NbPt2S4Te2 (C2/m)

NbPt2S4Te2 was built from VPt2S4Te2 (C2/m; itself made from PtS2 by substitution) by replacing V by Nb.

Method
Structure relaxed by r2SCAN+D3(BJ) in the program VASP. Also run on that structure: the hybrid HSE06+D3(BJ) (VASP) and MVS (VASP). Relaxed separately: rev-vdW-DF2 (VASP).

Computing times, on virtual CPUs of a shared Intel Xeon server
Method | k-points | One run
r2SCAN+D3(BJ) (VASP) | 9×6×9 | not given
r2SCAN+D3(BJ) (GPAW) | 9×6×9 | 17 min on 8 CPUs
rev-vdW-DF2 (VASP) | 9×6×9 | not given
r2SCAN+rVV10 (VASP) | 9×6×9 | not given
MVS (VASP) | 9×6×9 | not given
HSE06+D3(BJ) (VASP) | 8×6×8 | not given
One run is the wall time to compute the 9-atom cell from scratch, at fixed geometry with those k-points, plus any analysis of its bands, orbitals and charges, which differs between methods. HSE06+D3(BJ) (VASP) takes its exact exchange from every second k-point along each axis.

A machine-learned potential finds that this structure, once disturbed, distorts and gains at least 35 meV per atom. The formation energy's elemental references include the S8 molecule. HSE06+D3(BJ) tends to make a metal's bands too wide and its moments too large, so a GGA is often nearer to measurement. MVS is the meta-GGA “made very simple”, a forerunner of SCAN. The density of states is a broadened average over interpolated bands, and can be 20% or more from the value at the Fermi level itself.

Properties
Method | Formation energy (eV/atom) | Volume per atom (Å³) | Density of states at E_F (states/eV per atom)
r2SCAN+D3(BJ) | −0.474 | 22.29 | 0.54
HSE06+D3(BJ) | n/a | n/a | 0.26
rev-vdW-DF2 | −0.429 | 22.25 | 0.61
MVS | n/a | n/a | 0.64

It has no band gap in r2SCAN+D3(BJ), and the states at the Fermi level are mainly Nb d and Pt d. It has none in HSE06+D3(BJ) either.

Structure
The crystal is monoclinic (C2/m). Its primitive cell in extended XYZ format, in Å:
9
Lattice="0 3.5785 0 -0.3314 0 6.0616 9.2791 -1.7893 -0.5867" pbc="T T T"
S 7.173 0 0.672
S 1.775 1.789 4.803
S 4.626 0 4.44
S 4.321 1.789 1.035
Nb 0 1.789 0
Te 7.774 1.789 3.659
Te 1.174 0 1.816
Pt 5.781 1.789 5.513
Pt 3.167 0 -0.038